Mg2HfZr7Zn2 (I4mm)

Mg2HfZr7Zn2 was built from MgZr4Zn (P4/mmm) by replacing 12.5% of the Zr by Hf in an ordered pattern.

How was it computed?
The DFT code relaxed the cell in PBEsol, with the DFT code's soft PAW datasets, plane waves to 420 eV, Gaussian smearing of 0.1 eV. A copy was also relaxed with the hybrid HSEsol, the machine-learned potential PET-OMat-S and r2SCAN.

Computing times, on virtual CPUs of a shared AMD EPYC server
Method | k-points | One run
PBEsol | 8×8×8 | 2.2 min on 1 CPU
r2SCAN | 8×8×8 | 2.2 min on 1 CPU
HSEsol | 8×8×8 | 87 s on 16 CPUs
PET-OMat-S | n/a | under 1 s on 1 CPU
One run is the wall time to compute the 12-atom cell from scratch, at fixed geometry with those k-points, plus any analysis of its bands, orbitals and charges, which differs between methods.

HSEsol tends to make a metal's bands too wide and its moments too large, so a GGA is often nearer to measurement. HSEsol is HSE06's screened hybrid on PBEsol in place of PBE. The density of states is a broadened average over interpolated bands, and can be 20% or more from the value at the Fermi level itself.

Where are the atoms?
The crystal is tetragonal (I4mm). Its primitive cell in extended XYZ format, in Å:
12
Lattice="-3.149 3.149 0 -3.149 -3.149 0 3.149 0 12.6977" pbc="T T T"
Mg 0 0 0.007
Mg -3.149 0 0.007
Zn -1.575 -1.575 6.329
Zn -1.575 1.575 6.329
Hf 0 0 4.54
Zr -3.149 0 4.559
Zr 0 0 8.121
Zr -3.149 0 8.144
Zr -1.575 -1.575 2.395
Zr -1.575 1.575 2.395
Zr -1.575 -1.575 10.332
Zr -1.575 1.575 10.332

What is known of its stability?
At 0 K, PBEsol finds no imaginary vibration at the zone centre.

What does the calculation predict?
Property | PBEsol | HSEsol | PET-OMat-S | r2SCAN
Formation energy (eV/atom) | −0.084 | n/a | −0.093 | −0.100
Volume per atom (Å³) | 20.99 | 21.36 | 21.83 | 21.77
Bulk modulus (GPa) | 79 | n/a | 70 | 81
Density of states within 0.4 eV of E_F (states/eV per atom) | 0.92 | 0.61 | n/a | 0.80
Shear modulus (GPa) | 32 | n/a | 32 | 40
Debye temperature from elasticity (K) | 266 | n/a | 266 | 300

It has no band gap in PBEsol, and the states at the Fermi level are mainly Zr d. It has none in HSEsol either.